Tetragonal NbCo2Al from first principles

The starting structure is that of RuAl (Pm-3m), with half of the Al replaced by Nb and Ru replaced by Co in one ordered arrangement.

The geometry is from PBE (VASP, 450 eV cutoff) under symmetry constraints. Single-point runs followed with r2SCAN (Quantum ESPRESSO). Values from the machine-learned potential MACE-MPA-0 follow a separate relaxation.

Computing times, on virtual CPUs of a shared server
Method | k-points | One run
PBE (VASP) | 14×14×6 | not given
r2SCAN (Quantum ESPRESSO) | 14×14×6 | 7.1 min on 6 CPUs
MACE-MPA-0 | n/a | under 1 s on 1 CPU
One run is the wall time to compute the 4-atom cell from scratch, at fixed geometry with those k-points, plus any analysis of its bands, orbitals and charges, which differs between methods.

The density of states is a broadened average over interpolated bands, and can be 20% or more from the value at the Fermi level itself. The properties listed below are for a state with no moment on Co. The Fermi velocity is from interpolated bands, which at times puts it 10 to 20% too low.

The crystal is tetragonal (P4/mmm). Its primitive cell in POSCAR format:
NbCo2Al
1.0
2.7972 0 0
0 2.7972 0
0 0 6.5691
Al Co Nb
1 2 1
Direct
0 0 0.5
0.5 0.5 0.2742
0.5 0.5 0.7258
0 0 0

Property | Method and value
Formation energy (eV/atom) | PBE gives −0.364, MACE-MPA-0 gives −0.373
Volume per atom (Å³) | PBE gives 12.85, MACE-MPA-0 gives 13.03
Bulk modulus (GPa) | MACE-MPA-0 gives 202
Density of states at E_F (states/eV per atom) | PBE gives 0.75, r2SCAN gives 0.69
Highest phonon at Γ (cm⁻¹) | PBE gives 335, MACE-MPA-0 gives 318
Mean Fermi velocity (10⁵ m/s) | PBE gives 3.8, r2SCAN gives 4.0

It has no band gap in PBE, and the states at the Fermi level are mainly Co d and Nb d.

At 0 K, PBE finds no imaginary vibration at the zone centre.